Crystal record: BiSbO4 (P-4m2)

BiSbO4 was derived from BiNbO4 (P-4m2; itself made from ZrO2 by substitution) by replacing Nb by Sb.

How was it computed?
The geometry is from PBEsol (GPAW, 800 eV cutoff) under symmetry constraints. Values from the machine-learned potential MACE-MPA-0 and r2SCAN (our DFT code) follow a separate relaxation.

Computing times, on virtual CPUs of a shared Intel Xeon (Granite Rapids) server
Method | k-points | One run
PBEsol (GPAW) | 11×11×7 | not given
r2SCAN (our DFT code) | 11×11×7 | 40 s on 1 CPU
HSEsol (our DFT code) | 6×6×4 | 2.4 min on 1 CPU
MACE-MPA-0 | n/a | under 1 s on 1 CPU
One run is the wall time to compute the 6-atom cell from scratch, at fixed geometry with those k-points, plus any analysis of its bands, orbitals and charges, which differs between methods.

A machine-learned potential finds that this structure, once disturbed, distorts and gains at least 190 meV per atom. The density of states is a broadened average over interpolated bands, and can be 20% or more from the value at the Fermi level itself. The orbitals' densities at the program's own Fermi level add up to more than the PBEsol density of states. Two such values in three are over 10% too low, and some by half.

Where are the atoms?
data_BiSbO4
_symmetry_space_group_name_H-M 'P-4m2'
_symmetry_Int_Tables_number 115
_cell_length_a 3.64
_cell_length_b 3.64
_cell_length_c 5.747
_cell_angle_alpha 90
_cell_angle_beta 90
_cell_angle_gamma 90
loop_
_atom_site_label
_atom_site_fract_x
_atom_site_fract_y
_atom_site_fract_z
O1 0 0.5 0.3311
O2 0.5 0 0.2366
Sb1 0.5 0.5 0.5
Bi1 0 0 0

What does the calculation predict?
Property | Method and value
Formation energy (eV/atom) | PBEsol gives −1.123, r2SCAN gives −1.116
Volume per atom (Å³) | PBEsol gives 12.69, MACE-MPA-0 gives 12.96, r2SCAN gives 12.79
Density of states at E_F (states/eV per atom) | PBEsol gives 0.22, r2SCAN gives 0.11
Highest phonon at Γ (cm⁻¹) | MACE-MPA-0 gives 522

It has no band gap in PBEsol, and the states at the Fermi level are mainly O p.

What is known of its stability?
At 0 K, PBEsol in our DFT code finds it unstable, with imaginary vibration at the zone centre (down to 164i cm⁻¹).